Monoclinic InGaCl2Br2 from first principles

InGaCl2Br2 was built from TlGaCl2Br2 (C2/m; itself made from CdCl2 by substitution) by replacing Tl by In.

Method
Structure relaxed by rev-vdW-DF2 in the program VASP. Also run on that structure: the hybrid HSE06@PBE (GPAW) and r2SCAN (GPAW).

Computing times, on virtual CPUs of a shared server
Method | k-points | One run
rev-vdW-DF2 (VASP) | 7×7×3 | not given
r2SCAN (GPAW) | 7×7×3 | 8.2 min on 2 CPUs
HSE06@PBE (GPAW) | 4×4×2 | 2.5 min on 2 CPUs
One run is the wall time to compute the 6-atom cell from scratch, at fixed geometry with those k-points, plus any analysis of its bands, orbitals and charges, which differs between methods.

A machine-learned potential finds that this structure, once disturbed, distorts and gains at least 5 meV per atom. The HSE06@PBE k-mesh misses a band edge, which was reached by a step of 0.37 eV along the rev-vdW-DF2 bands. The formation energy's elemental references include the Br2 molecule.

Structure
The crystal is monoclinic, C2/m (No. 12), with a = 11.551 Å, b = 3.691 Å, c = 8.176 Å, β = 112.2°. Its sites are Cl 4i (0.3848, 0, 0.076); Ga 2a (0, 0, 0); Br 4i (0.1552, 0, 0.304); In 2d (0, 1/2, 1/2). Ga has 2 Br at 2.46 and 4 Cl at 2.49 Å.

Properties
Property | Method and value
Band gap (eV) | rev-vdW-DF2 gives 1.80, HSE06@PBE gives 2.65, r2SCAN gives 2.12
Formation energy (eV/atom) | rev-vdW-DF2 gives −1.003
Volume per atom (Å³) | rev-vdW-DF2 gives 26.89

In rev-vdW-DF2 the gap is indirect; the valence edge is mainly Br p and In s; the conduction edge is mainly Ga s and Cl p.